Relaxed structures: CoNiGeSi

Biaxial strain was applied to CoNiGeSi in the (100) plane. Positive strain is tensile. Indices refer to the conventional cell of the ordered crystal (P4mm). The atoms and the rest of the lattice relaxed, so that the only stress is the imposed one.

CoNiGeSi (P4mm), -3% biaxial strain in the (100) plane, relaxed in PBEsol (GPAW):
{"group": "Pmm2", "cell": {"a": 3.061, "b": 3.315, "c": 4.635}, "sites": [["Co", "1d", 0.5, 0.5, 0.6609], ["Ge", "1d", 0.5, 0.5, 0.1603], ["Ni", "1a", 0, 0, 0.3446], ["Si", "1a", 0, 0, 0.8342]]}

CoNiGeSi (P4mm), -1.5% biaxial strain in the (100) plane, relaxed in PBEsol (GPAW):
{"group": "Pmm2", "cell": {"a": 3.108, "b": 3.234, "c": 4.707}, "sites": [["Co", "1d", 0.5, 0.5, 0.6624], ["Ge", "1d", 0.5, 0.5, 0.1604], ["Ni", "1a", 0, 0, 0.3439], ["Si", "1a", 0, 0, 0.8332]]}

CoNiGeSi (P4mm), +1.5% biaxial strain in the (100) plane, relaxed in PBEsol (GPAW):
{"group": "Pmm2", "cell": {"a": 3.077, "b": 3.203, "c": 4.85}, "sites": [["Co", "1d", 0.5, 0.5, 0.3348], ["Ge", "1d", 0.5, 0.5, 0.8395], ["Ni", "1a", 0, 0, 0.6565], ["Si", "1a", 0, 0, 0.1692]]}

CoNiGeSi (P4mm), +3% biaxial strain in the (100) plane, relaxed in PBEsol (GPAW):
{"group": "Pmm2", "cell": {"a": 3.0, "b": 3.25, "c": 4.922}, "sites": [["Co", "1d", 0.5, 0.5, 0.3336], ["Ge", "1d", 0.5, 0.5, 0.8393], ["Ni", "1a", 0, 0, 0.6562], ["Si", "1a", 0, 0, 0.1708]]}

CoNiGeSi (P4mm), +3% biaxial strain in the (100) plane, other dimensions held, relaxed in PBEsol (GPAW):
{"group": "Pmm2", "cell": {"a": 3.155, "b": 3.25, "c": 4.922}, "sites": [["Co", "1d", 0.5, 0.5, 0.3321], ["Ge", "1d", 0.5, 0.5, 0.8377], ["Ni", "1a", 0, 0, 0.6589], ["Si", "1a", 0, 0, 0.1713]]}
